Computed properties of Nb2Ru5Co (Pmmm)

The starting structure is that of NbRu3 (Pm-3m), with 1/6 of the Ru replaced by Co in one ordered arrangement.

How was it computed?
VASP relaxed the cell in r2SCAN, with PBE PAW potentials (Co, Nb_sv, Ru_pv), a 450 eV cutoff, Gaussian smearing of 0.1 eV. A copy was also relaxed with the machine-learned potential PET-OMat-S.

Computing times, on virtual CPUs of a shared Intel Xeon server
Method | k-points | One run
r2SCAN (VASP) | 11×10×5 | not given
r2SCAN (GPAW) | 11×10×5 | 9.9 min on 8 CPUs
r2SCAN+rVV10 (VASP) | 11×10×5 | not given
PET-OMat-S | n/a | under 1 s on 1 CPU
One run is the wall time to compute the 8-atom cell from scratch, at fixed geometry with those k-points, plus any analysis of its bands, orbitals and charges, which differs between methods.

The properties listed below are for a state with no moment on Co. The density of states is a broadened average over interpolated bands, and can be 20% or more from the value at the Fermi level itself.

Where are the atoms?
Orthorhombic, Pmmm (No. 47), with a = 3.833 Å, b = 3.840 Å, c = 7.660 Å
Co 1b (1/2, 0, 0)
Nb 2q (0, 0, 0.245)
Ru 2t (1/2, 1/2, 0.242), 1e (0, 1/2, 0), 1d (1/2, 0, 1/2), 1g (0, 1/2, 1/2)

What is known of its stability?
At 0 K, PET-OMat-S finds no imaginary vibration in a supercell of 32 atoms.

What does the calculation predict?
Formation energy (eV/atom): r2SCAN gives −0.126, PET-OMat-S gives −0.104
Volume per atom (Å³): r2SCAN gives 14.10, PET-OMat-S gives 14.41
Bulk modulus (GPa): PET-OMat-S gives 249
Density of states at E_F (states/eV per atom): r2SCAN gives 1.05

It has no band gap in r2SCAN, and the states at the Fermi level are mainly Ru d.